Relaxed structures: MgZn3O4

In MgZn3O4, every O atom was replaced by S, Se or Te. Each began in the structure of MgZn3O4, and the atoms and the lattice relaxed within its symmetry.

MgZn3Te4 (Pm), relaxed in PBEsol (VASP):
{"group": "Pm", "cell": {"a": 7.156, "b": 4.338, "c": 7.553, "beta": 90.03}, "sites": [["Mg", "1a", 0.5042, 0, 0.3339], ["Te", "1a", 0.3726, 0, 0.6777], ["Te", "1a", 0.8924, 0, 0.3357], ["Te", "1b", 0.3691, 0.5, 0.1532], ["Te", "1b", 0.8738, 0.5, 0.8331], ["Zn", "1a", 0.0033, 0, 0.6716], ["Zn", "1b", 0.002, 0.5, 0.1629], ["Zn", "1b", 0.5037, 0.5, 0.8319]]}
